Tetragonal LaRuGa3 from first principles

This crystal was modelled from LaNiGa3 (I4mm) by replacing Ni by Ru.

Method
We optimised the atoms and lattice with plane-wave r2SCAN in VASP, keeping the symmetry. We then ran RPA@r2SCAN (VASP) on the result. For comparison we relaxed it with PBEsol (GPAW) and the machine-learned potential PET-OMat-S.

Computing times, on virtual CPUs of a shared Intel Xeon server
Method | k-points | One run
r2SCAN (VASP) | 9×9×9 | not given
r2SCAN (GPAW) | 9×9×9 | 4.1 min on 4 CPUs
PBEsol (GPAW) | 9×9×9 | 1.9 min on 2 CPUs
MS-B86bl (VASP) | 9×9×9 | not given
RPA@r2SCAN (VASP) | n/a | not given
PET-OMat-S | n/a | under 1 s on 1 CPU
PBEsol+DMFT (w2dynamics) | 10×10×10 | not given
One run is the wall time to compute the 5-atom cell from scratch, at fixed geometry with those k-points, plus any analysis of its bands, orbitals and charges, which differs between methods. The RPA's time for a cell covers about twenty starts of its program, on the primitive cell and several k-meshes, which count as one run. DMFT's k-points and times are for primitive cells, which can have fewer atoms, and one run covers its bands and all the iterations of its loop.

The RPA's numerical error is about 5 meV per atom in a crystal with a clear gap and 15 in one without, or at times three times that, so it doesn't resolve smaller differences. The density of states is a broadened average over interpolated bands, and can be 20% or more from the value at the Fermi level itself.

Structure
The crystal is tetragonal (I4mm). Its primitive cell in JSON:
{"lattice_angstrom": [[0.0, 3.0269, -3.0269], [0.0, 3.0269, 3.0269], [5.3857, 0.0, -3.0269]], "species": ["Ru", "Ga", "Ga", "Ga", "La"], "fractional": [[0.3693, 0.6307, 0.2615], [0.5964, 0.4036, 0.8072], [0.7483, 0.7517, 0.5033], [0.2483, 0.2517, 0.5033], [0.9975, 0.0025, 0.0051]]}

Properties
Property | Method and value
Formation energy (eV/atom) | r2SCAN gives −0.547, PBEsol gives −0.491, RPA@r2SCAN gives −0.483, PET-OMat-S gives −0.457
Volume per atom (Å³) | r2SCAN gives 19.74, PBEsol gives 19.40, PET-OMat-S gives 20.35
Bulk modulus (GPa) | PET-OMat-S gives 72
Density of states at E_F (states/eV per atom) | r2SCAN gives 0.55, PBEsol gives 0.61

It has no band gap in r2SCAN. Dynamical mean-field theory (PBEsol+DMFT in w2dynamics; U = 4.7 eV and J = 0.62 eV on Ru d; no 4f states) describes the paramagnet at 600 K. Such results depend on U and J. The paramagnet is a Fermi liquid. It has a mass enhancement of 1.1 and no large unscreened d moment.

Stability
At 0 K, PET-OMat-S finds it unstable, with imaginary vibration in a supercell of 40 atoms (down to 33i cm⁻¹).